Relaxed structures: NaPt3B

One point defect at a time was put into NaPt3B: B vacancy; Na vacancy (14-fold site); H interstitial. The perfect cell has 30 atoms. Its lattice was held, and the atoms relaxed.

NaPt3B (P6/mmm), relaxed in r2SCAN:
{"group": "P6/mmm", "cell": {"a": 5.552, "c": 5.535}, "sites": [["B", "2d", "1/3", "2/3", 0.5], ["Na", "1a", 0, 0, 0], ["Na", "1b", 0, 0, 0.5], ["Pt", "6i", 0, 0.5, 0.2423]]}

NaPt3B (P6/mmm), relaxed in r2SCAN+D3(BJ)-ATM:
{"group": "P6/mmm", "cell": {"a": 5.534, "c": 5.523}, "sites": [["B", "2d", "1/3", "2/3", 0.5], ["Na", "1a", 0, 0, 0], ["Na", "1b", 0, 0, 0.5], ["Pt", "6i", 0, 0.5, 0.2419]]}

A neutral B vacancy in NaPt3B (P6/mmm), 30-atom cell, relaxed in r2SCAN:
{"group": "R32", "cell": {"a": 9.616, "c": 16.606}, "sites": [["B", "6c", 0, 0, 0.1667], ["B", "9e", 0, 0.6788, 0.5], ["Na", "9d", 0, 0.3331, 0], ["Na", "9e", 0, 0.3311, 0.5], ["Pt", "18f", 0.0002, 0.8398, 0.4136], ["Pt", "18f", 0.0023, 0.8329, 0.0808], ["Pt", "18f", 0.0026, 0.8336, 0.2521]]}

A neutral B vacancy in NaPt3B (P6/mmm), 30-atom cell, relaxed in PBEsol:
{"group": "R32", "cell": {"a": 9.574, "c": 16.534}, "sites": [["B", "6c", 0, 0, 0.333], ["B", "9d", 0, 0.678, 0], ["Na", "9d", 0, 0.3316, 0], ["Na", "9e", 0, 0.3333, 0.5], ["Pt", "18f", 0.0001, 0.8398, 0.9139], ["Pt", "18f", 0.0022, 0.833, 0.5806], ["Pt", "18f", 0.0024, 0.8333, 0.7526]]}

A neutral B vacancy in NaPt3B (P6/mmm), 30-atom cell, relaxed in r2SCAN+D3(BJ)-ATM:
{"group": "R32", "cell": {"a": 9.586, "c": 16.569}, "sites": [["B", "6c", 0, 0, 0.3332], ["B", "9d", 0, 0.6786, 0], ["Na", "9d", 0, 0.3314, 0], ["Na", "9e", 0, 0.3332, 0.5], ["Pt", "18f", 0.0002, 0.8398, 0.9137], ["Pt", "18f", 0.0023, 0.833, 0.5807], ["Pt", "18f", 0.0026, 0.8335, 0.7523]]}

A neutral Na vacancy (14-fold site) in NaPt3B (P6/mmm), 30-atom cell, relaxed in r2SCAN:
{"group": "R-3m", "cell": {"a": 9.616, "c": 16.606}, "sites": [["B", "18g", 0, 0.3334, 0.5], ["Na", "3b", 0, 0, 0.5], ["Na", "6c", 0, 0, 0.1412], ["Na", "6c", 0, 0, 0.3269], ["Pt", "18h", 0, 0.5, 0.9191], ["Pt", "18h", 0.0019, 0.501, 0.2532], ["Pt", "18h", 0.0022, 0.5011, 0.414]]}

A neutral Na vacancy (14-fold site) in NaPt3B (P6/mmm), 30-atom cell, relaxed in PBEsol:
{"group": "R-3m", "cell": {"a": 9.574, "c": 16.534}, "sites": [["B", "18g", 0, 0.3335, 0.5], ["Na", "3b", 0, 0, 0.5], ["Na", "6c", 0, 0, 0.1425], ["Na", "6c", 0, 0, 0.3272], ["Pt", "18h", 0, 0.5, 0.9193], ["Pt", "18h", 0.0016, 0.5008, 0.2534], ["Pt", "18h", 0.0018, 0.5009, 0.4138]]}

A neutral Na vacancy (14-fold site) in NaPt3B (P6/mmm), 30-atom cell, relaxed in r2SCAN+D3(BJ)-ATM:
{"group": "R-3m", "cell": {"a": 9.586, "c": 16.569}, "sites": [["B", "18g", 0, 0.3335, 0.5], ["Na", "3b", 0, 0, 0.5], ["Na", "6c", 0, 0, 0.1419], ["Na", "6c", 0, 0, 0.3271], ["Pt", "18h", 0, 0.5, 0.9192], ["Pt", "18h", 0.0018, 0.5009, 0.2534], ["Pt", "18h", 0.002, 0.501, 0.4139]]}

A neutral H interstitial in NaPt3B (P6/mmm), 30-atom cell, relaxed in r2SCAN:
31
Lattice="-2.7759 -4.8079 5.5354 5.5517 0 5.5354 -2.7759 4.8079 5.5354" pbc="T T T"
Na 0.041 -0.006 2.718
Pt -1.338 -2.4 4.138
Pt 2.824 -0.017 4.159
Pt -1.356 2.402 4.156
H 0.045 -2.188 5.492
Na 0.045 0.091 5.492
Pt 1.427 -2.4 6.847
Pt -2.734 -0.017 6.826
Pt 2.823 -0.003 6.836
Pt -1.344 2.394 6.84
Pt 1.446 2.402 6.828
Pt -1.345 -2.405 6.853
B -2.733 1.574 8.232
B 0.046 -3.233 8.288
B -2.752 -1.616 8.269
B 2.821 -1.594 8.26
Na 0.049 -0.006 8.266
B 2.821 1.598 8.26
B 0.066 3.192 8.251
Pt -1.343 -2.414 9.68
Pt 1.446 -2.424 9.682
Pt -2.73 -0.017 9.677
Pt 2.818 -0.003 9.685
Pt -1.341 2.403 9.668
Pt 1.424 2.385 9.689
Na -5.507 -0.014 11.028
Na 0.045 -0.014 11.028
Pt 1.441 -2.423 12.367
Pt -2.732 -0.017 12.379
Pt 1.42 2.384 12.374
Na 0.045 -0.019 13.796

A neutral H interstitial in NaPt3B (P6/mmm), 30-atom cell, relaxed in PBEsol:
31
Lattice="-2.7637 -4.7869 5.5112 5.5275 0 5.5112 -2.7637 4.7869 5.5112" pbc="T T T"
Na 0.041 -0.008 2.708
Pt -1.336 -2.394 4.122
Pt 2.811 -0.017 4.144
Pt -1.35 2.392 4.142
H 0.045 -2.177 5.468
Na 0.045 0.089 5.468
Pt -1.342 -2.398 6.82
Pt 1.425 -2.394 6.814
Pt -2.722 -0.017 6.793
Pt 2.81 -0.002 6.801
Pt -1.338 2.385 6.807
Pt 1.439 2.392 6.794
B 0.046 -3.219 8.249
B -2.741 -1.606 8.233
B 2.808 -1.583 8.224
Na 0.049 -0.008 8.229
B -2.721 1.568 8.199
B 2.808 1.592 8.224
B 0.066 3.181 8.215
Pt -1.337 -2.402 9.641
Pt 1.438 -2.412 9.643
Pt -2.719 -0.016 9.641
Pt 2.806 -0.002 9.647
Pt -1.332 2.389 9.628
Pt 1.419 2.376 9.65
Na -5.484 -0.014 10.98
Na 0.045 -0.014 10.979
Pt 1.434 -2.411 12.309
Pt -2.72 -0.016 12.319
Pt 1.415 2.375 12.316
Na 0.045 -0.02 13.735

A neutral H interstitial in NaPt3B (P6/mmm), 30-atom cell, relaxed in r2SCAN+D3(BJ)-ATM:
31
Lattice="-2.7672 -4.7929 5.5231 5.5344 0 5.5231 -2.7672 4.7929 5.5231" pbc="T T T"
Na 0.041 -0.007 2.712
Pt -1.335 -2.393 4.13
Pt -1.352 2.395 4.149
Pt 2.815 -0.017 4.151
H 0.045 -2.175 5.48
Na 0.045 0.09 5.48
Pt -1.342 -2.398 6.836
Pt 1.424 -2.393 6.83
Pt -2.726 -0.017 6.809
Pt 2.814 -0.003 6.818
Pt -1.339 2.387 6.823
Pt 1.441 2.395 6.811
B 2.812 -1.589 8.242
Na 0.048 -0.007 8.248
B -2.724 1.569 8.214
B 2.812 1.593 8.242
B 0.066 3.182 8.233
B 0.046 -3.223 8.269
B -2.744 -1.611 8.251
Pt -1.336 2.395 9.648
Pt -1.339 -2.406 9.661
Pt 1.441 -2.417 9.662
Pt -2.722 -0.017 9.658
Pt 2.81 -0.003 9.665
Pt 1.42 2.378 9.669
Na -5.49 -0.014 11.003
Na 0.045 -0.014 11.003
Pt 1.436 -2.415 12.337
Pt -2.723 -0.017 12.349
Pt 1.416 2.376 12.344
Na 0.045 -0.019 13.765
